Relaxed structures: CdGeI4

Sheets with different numbers of (001) layers were taken from layered CdGeI4, stacked as in the bulk. Indices refer to the conventional cell of the ordered crystal (Pm). Each sheet stands free in vacuum, and its atoms and in-plane lattice relaxed.

A sheet of CdGeI4 (Pm), 1 layer, relaxed in PBE+D3(BJ) (VASP):
6
Lattice="7.3075 0 0 0 4.236 0 0 0 16.5137" pbc="T T F"
I 4.894 0 6.492
I 1.234 2.118 6.502
Cd 2.445 0 8.255
Ge 6.098 2.118 8.255
I 7.303 0 10.018
I 3.656 2.118 10.009

A sheet of CdGeI4 (Pm), 2 layers, relaxed in PBE+D3(BJ) (VASP):
12
Lattice="7.3051 0 0 0 4.2345 0 0 0 23.3616" pbc="T T F"
I 4.885 0 6.488
I 1.226 2.117 6.496
Ge 6.086 2.117 8.25
Cd 2.433 0 8.25
I 7.293 0 10.009
I 3.647 2.117 9.997
I 4.867 0 13.355
I 1.209 2.117 13.367
Cd 2.42 0 15.115
Ge 6.072 2.117 15.114
I 7.275 0 16.876
I 3.63 2.117 16.869

A sheet of CdGeI4 (Pm), 3 layers, relaxed in PBE+D3(BJ) (VASP):
18
Lattice="7.2993 0 0 0 4.2332 0 0 0 30.2286" pbc="T T F"
I 4.885 0 6.466
I 1.229 2.117 6.476
Cd 2.435 0 8.232
Ge 6.085 2.117 8.228
I 7.289 0 9.99
I 3.648 2.117 9.98
I 4.862 0 13.348
I 1.206 2.117 13.362
Cd 2.419 0 15.112
Ge 6.066 2.117 15.106
I 7.266 0 16.863
I 3.627 2.117 16.861
I 4.826 0 20.247
I 1.166 2.117 20.24
Ge 7.264 0 22.003
Cd 3.614 2.117 21.996
I 2.407 0 23.753
I 6.06 2.117 23.765
